Relaxed structures: BaFe2P2O8

In BaFe2P2O8, one P atom in 8 was replaced by Ge, As or Sb. All runs used one cell of 52 atoms, in which the atoms and the lattice relaxed.

Ge substituting for P in BaFe2P2O8 (R-3), 1 in 8, spin-polarized, relaxed in r2SCAN:
{"group": "R3", "cell": {"a": 9.714, "c": 23.735}, "sites": [["Ba", "3a", 0, 0, 0.0013], ["Ba", "9b", 0.0045, 0.5033, 0.9999], ["Fe", "3a", 0, 0, 0.1686], ["Fe", "3a", 0, 0, 0.8285], ["Fe", "9b", 0.0017, 0.5108, 0.169], ["Fe", "9b", 0.1567, 0.8226, 0.1649], ["Ge", "3a", 0, 0, 0.4268], ["O", "3a", 0, 0, 0.3547], ["O", "3a", 0, 0, 0.6425], ["O", "9b", 0.004, 0.6509, 0.4454], ["O", "9b", 0.0046, 0.1722, 0.4528], ["O", "9b", 0.005, 0.502, 0.6371], ["O", "9b", 0.013, 0.1837, 0.7798], ["O", "9b", 0.0149, 0.3378, 0.8853], ["O", "9b", 0.0202, 0.8398, 0.8836], ["O", "9b", 0.1543, 0.1485, 0.5571], ["O", "9b", 0.1637, 0.3363, 0.6941], ["O", "9b", 0.1637, 0.6832, 0.8851], ["O", "9b", 0.1722, 0.4883, 0.7807], ["P", "3a", 0, 0, 0.5787], ["P", "9b", 0.0016, 0.4972, 0.5735], ["P", "9b", 0.1632, 0.3341, 0.7578]]}

Ge substituting for P in BaFe2P2O8 (R-3), 1 in 8, spin-polarized, relaxed in PBEsol:
{"group": "R3", "cell": {"a": 9.673, "c": 23.601}, "sites": [["Ba", "3a", 0, 0, 0.0019], ["Ba", "9b", 0.0048, 0.5032, 0.9996], ["Fe", "3a", 0, 0, 0.1686], ["Fe", "3a", 0, 0, 0.829], ["Fe", "9b", 0.0013, 0.5097, 0.169], ["Fe", "9b", 0.1575, 0.8236, 0.1649], ["Ge", "3a", 0, 0, 0.4261], ["O", "3a", 0, 0, 0.3532], ["O", "3a", 0, 0, 0.643], ["O", "9b", 0.0042, 0.1739, 0.4521], ["O", "9b", 0.0045, 0.6533, 0.4451], ["O", "9b", 0.0049, 0.5022, 0.6385], ["O", "9b", 0.012, 0.1819, 0.7798], ["O", "9b", 0.0133, 0.3378, 0.8858], ["O", "9b", 0.0188, 0.8401, 0.8842], ["O", "9b", 0.1558, 0.1502, 0.5568], ["O", "9b", 0.1635, 0.3358, 0.6931], ["O", "9b", 0.1637, 0.6817, 0.8856], ["O", "9b", 0.173, 0.4898, 0.7804], ["P", "3a", 0, 0, 0.5785], ["P", "9b", 0.0016, 0.4973, 0.5741], ["P", "9b", 0.1637, 0.3338, 0.7575]]}

Ge substituting for P in BaFe2P2O8 (R-3), 1 in 8, spin-polarized, relaxed in r2SCAN+rVV10:
{"group": "R3", "cell": {"a": 9.695, "c": 23.315}, "sites": [["Ba", "3a", 0, 0, 0.0009], ["Ba", "9b", 0.0043, 0.5032, 0.0001], ["Fe", "3a", 0, 0, 0.1688], ["Fe", "3a", 0, 0, 0.8284], ["Fe", "9b", 0.0017, 0.5107, 0.1693], ["Fe", "9b", 0.1567, 0.8226, 0.1647], ["Ge", "3a", 0, 0, 0.4255], ["O", "3a", 0, 0, 0.3522], ["O", "3a", 0, 0, 0.6448], ["O", "9b", 0.0045, 0.6513, 0.4446], ["O", "9b", 0.0048, 0.502, 0.6395], ["O", "9b", 0.0048, 0.1727, 0.4518], ["O", "9b", 0.0124, 0.1834, 0.7791], ["O", "9b", 0.0146, 0.3381, 0.8861], ["O", "9b", 0.0203, 0.8404, 0.8845], ["O", "9b", 0.1546, 0.1487, 0.5579], ["O", "9b", 0.1634, 0.3358, 0.6918], ["O", "9b", 0.1635, 0.6829, 0.8859], ["O", "9b", 0.1724, 0.4886, 0.7799], ["P", "3a", 0, 0, 0.5799], ["P", "9b", 0.0015, 0.497, 0.5748], ["P", "9b", 0.1631, 0.334, 0.7566]]}

As substituting for P in BaFe2P2O8 (R-3), 1 in 8, spin-polarized, relaxed in r2SCAN:
{"group": "R3", "cell": {"a": 9.711, "c": 23.699}, "sites": [["As", "3a", 0, 0, 0.9197], ["Ba", "3a", 0, 0, 0.502], ["Ba", "9b", 0.1626, 0.3362, 0.8317], ["Fe", "3a", 0, 0, 0.3336], ["Fe", "3a", 0, 0, 0.673], ["Fe", "9b", 0.0049, 0.4909, 0.3305], ["Fe", "9b", 0.1562, 0.3379, 0.0019], ["O", "3a", 0, 0, 0.1332], ["O", "3a", 0, 0, 0.8494], ["O", "9b", 0.0017, 0.5064, 0.8628], ["O", "9b", 0.0039, 0.5054, 0.1411], ["O", "9b", 0.0054, 0.6608, 0.9489], ["O", "9b", 0.0066, 0.1706, 0.9414], ["O", "9b", 0.0134, 0.8357, 0.3884], ["O", "9b", 0.0212, 0.1838, 0.2821], ["O", "9b", 0.0226, 0.3373, 0.3888], ["O", "9b", 0.1536, 0.1474, 0.047], ["O", "9b", 0.1565, 0.6757, 0.3891], ["O", "9b", 0.1779, 0.485, 0.2823], ["P", "3a", 0, 0, 0.0692], ["P", "9b", 0.0012, 0.5087, 0.9267], ["P", "9b", 0.0019, 0.5068, 0.0772]]}

As substituting for P in BaFe2P2O8 (R-3), 1 in 8, spin-polarized, relaxed in PBEsol:
{"group": "R3", "cell": {"a": 9.66, "c": 23.598}, "sites": [["As", "3a", 0, 0, 0.4196], ["Ba", "3a", 0, 0, 0.0025], ["Ba", "9b", 0.1618, 0.3357, 0.3315], ["Fe", "3a", 0, 0, 0.172], ["Fe", "3a", 0, 0, 0.8342], ["Fe", "9b", 0.0051, 0.4902, 0.8308], ["Fe", "9b", 0.1551, 0.336, 0.5017], ["O", "3a", 0, 0, 0.3486], ["O", "3a", 0, 0, 0.6342], ["O", "9b", 0.0036, 0.5073, 0.3619], ["O", "9b", 0.0044, 0.6756, 0.782], ["O", "9b", 0.0044, 0.5063, 0.642], ["O", "9b", 0.0052, 0.1725, 0.4413], ["O", "9b", 0.0113, 0.8344, 0.8883], ["O", "9b", 0.0195, 0.1829, 0.7825], ["O", "9b", 0.0216, 0.3384, 0.8892], ["O", "9b", 0.1543, 0.1499, 0.5472], ["O", "9b", 0.1574, 0.6739, 0.8893], ["O", "9b", 0.1789, 0.4874, 0.7816], ["P", "3a", 0, 0, 0.5696], ["P", "9b", 0.0013, 0.509, 0.4264], ["P", "9b", 0.0015, 0.507, 0.5774]]}

As substituting for P in BaFe2P2O8 (R-3), 1 in 8, spin-polarized, relaxed in r2SCAN+rVV10:
{"group": "R3", "cell": {"a": 9.69, "c": 23.298}, "sites": [["As", "3a", 0, 0, 0.9185], ["Ba", "3a", 0, 0, 0.5019], ["Ba", "9b", 0.1633, 0.3372, 0.8319], ["Fe", "3a", 0, 0, 0.3336], ["Fe", "3a", 0, 0, 0.6733], ["Fe", "9b", 0.0051, 0.4911, 0.3303], ["Fe", "9b", 0.1565, 0.3381, 0.0021], ["O", "3a", 0, 0, 0.1353], ["O", "3a", 0, 0, 0.8471], ["O", "9b", 0.0016, 0.5062, 0.8605], ["O", "9b", 0.0034, 0.5049, 0.1434], ["O", "9b", 0.0054, 0.6778, 0.2814], ["O", "9b", 0.0069, 0.171, 0.9408], ["O", "9b", 0.0131, 0.8359, 0.3894], ["O", "9b", 0.0206, 0.1835, 0.2812], ["O", "9b", 0.0225, 0.3375, 0.3895], ["O", "9b", 0.1541, 0.1476, 0.0477], ["O", "9b", 0.1561, 0.6753, 0.3897], ["O", "9b", 0.1782, 0.4855, 0.2815], ["P", "3a", 0, 0, 0.0703], ["P", "9b", 0.0011, 0.5086, 0.9255], ["P", "9b", 0.0017, 0.5067, 0.0785]]}

Sb substituting for P in BaFe2P2O8 (R-3), 1 in 8, spin-polarized, relaxed in r2SCAN:
{"group": "R3", "cell": {"a": 9.753, "c": 23.845}, "sites": [["Ba", "3a", 0, 0, 0.5052], ["Ba", "9b", 0.1611, 0.3387, 0.8293], ["Fe", "3a", 0, 0, 0.3363], ["Fe", "3a", 0, 0, 0.6724], ["Fe", "9b", 0.0146, 0.494, 0.331], ["Fe", "9b", 0.1562, 0.3403, 0.0018], ["O", "3a", 0, 0, 0.1298], ["O", "3a", 0, 0, 0.8424], ["O", "9b", 0.0033, 0.6739, 0.283], ["O", "9b", 0.0035, 0.1887, 0.9413], ["O", "9b", 0.0081, 0.5065, 0.1414], ["O", "9b", 0.0099, 0.5131, 0.864], ["O", "9b", 0.012, 0.8328, 0.3889], ["O", "9b", 0.0257, 0.3397, 0.3889], ["O", "9b", 0.0263, 0.1849, 0.2851], ["O", "9b", 0.1512, 0.1479, 0.0438], ["O", "9b", 0.1567, 0.6757, 0.3906], ["O", "9b", 0.1808, 0.0324, 0.6147], ["P", "3a", 0, 0, 0.0662], ["P", "9b", 0.0023, 0.5079, 0.0779], ["P", "9b", 0.003, 0.5132, 0.9276], ["Sb", "3a", 0, 0, 0.9202]]}

Sb substituting for P in BaFe2P2O8 (R-3), 1 in 8, spin-polarized, relaxed in PBEsol:
{"group": "R3", "cell": {"a": 9.711, "c": 23.685}, "sites": [["Ba", "3a", 0, 0, 0.5052], ["Ba", "9b", 0.1597, 0.3377, 0.8292], ["Fe", "3a", 0, 0, 0.3362], ["Fe", "3a", 0, 0, 0.6732], ["Fe", "9b", 0.0124, 0.4916, 0.3309], ["Fe", "9b", 0.1553, 0.3412, 0.0017], ["O", "3a", 0, 0, 0.1305], ["O", "3a", 0, 0, 0.8414], ["O", "9b", 0.0009, 0.6719, 0.2825], ["O", "9b", 0.0049, 0.1925, 0.9411], ["O", "9b", 0.0075, 0.5113, 0.8629], ["O", "9b", 0.0075, 0.5081, 0.1425], ["O", "9b", 0.0098, 0.8328, 0.3891], ["O", "9b", 0.0241, 0.3387, 0.3897], ["O", "9b", 0.0258, 0.1827, 0.2845], ["O", "9b", 0.153, 0.1489, 0.0434], ["O", "9b", 0.1555, 0.6733, 0.3905], ["O", "9b", 0.1797, 0.0311, 0.6153], ["P", "3a", 0, 0, 0.0662], ["P", "9b", 0.0024, 0.509, 0.0783], ["P", "9b", 0.0026, 0.5136, 0.9273], ["Sb", "3a", 0, 0, 0.9202]]}

Sb substituting for P in BaFe2P2O8 (R-3), 1 in 8, spin-polarized, relaxed in r2SCAN+rVV10:
{"group": "R3", "cell": {"a": 9.733, "c": 23.425}, "sites": [["Ba", "3a", 0, 0, 0.5045], ["Ba", "9b", 0.1623, 0.3403, 0.8298], ["Fe", "3a", 0, 0, 0.3363], ["Fe", "3a", 0, 0, 0.6729], ["Fe", "9b", 0.0146, 0.4943, 0.3308], ["Fe", "9b", 0.1564, 0.3406, 0.002], ["O", "3a", 0, 0, 0.1319], ["O", "3a", 0, 0, 0.8398], ["O", "9b", 0.0026, 0.674, 0.2819], ["O", "9b", 0.0036, 0.189, 0.9406], ["O", "9b", 0.0072, 0.506, 0.1437], ["O", "9b", 0.0092, 0.5122, 0.8617], ["O", "9b", 0.0119, 0.8333, 0.3899], ["O", "9b", 0.0255, 0.3398, 0.3897], ["O", "9b", 0.0256, 0.1844, 0.284], ["O", "9b", 0.1517, 0.1482, 0.0445], ["O", "9b", 0.1562, 0.6754, 0.3912], ["O", "9b", 0.1805, 0.0325, 0.6141], ["P", "3a", 0, 0, 0.0673], ["P", "9b", 0.0021, 0.5078, 0.0792], ["P", "9b", 0.0029, 0.513, 0.9263], ["Sb", "3a", 0, 0, 0.9188]]}
